Relaxed structures: BN

In BN, every N atom was replaced by P or As. Each began in the structure of BN, and the atoms and the lattice relaxed within its symmetry.

BP (P-6m2), relaxed in LDA (SIESTA):
{"group": "P-6m2", "cell": {"a": 3.216, "c": 6.956}, "sites": [["B", "1a", 0, 0, 0], ["B", "1f", "2/3", "1/3", 0.5], ["P", "1d", "1/3", "2/3", 0.5], ["P", "1e", "2/3", "1/3", 0]]}

BAs (P-6m2), relaxed in LDA (Quantum ESPRESSO):
{"group": "P-6m2", "cell": {"a": 3.351, "c": 7.281}, "sites": [["As", "1d", "1/3", "2/3", 0.5], ["As", "1e", "2/3", "1/3", 0], ["B", "1a", 0, 0, 0], ["B", "1f", "2/3", "1/3", 0.5]]}

BAs (P-6m2), relaxed in r2SCAN+rVV10 (VASP):
{"group": "P-6m2", "cell": {"a": 3.367, "c": 7.564}, "sites": [["As", "1d", "1/3", "2/3", 0.5], ["As", "1e", "2/3", "1/3", 0], ["B", "1a", 0, 0, 0], ["B", "1f", "2/3", "1/3", 0.5]]}
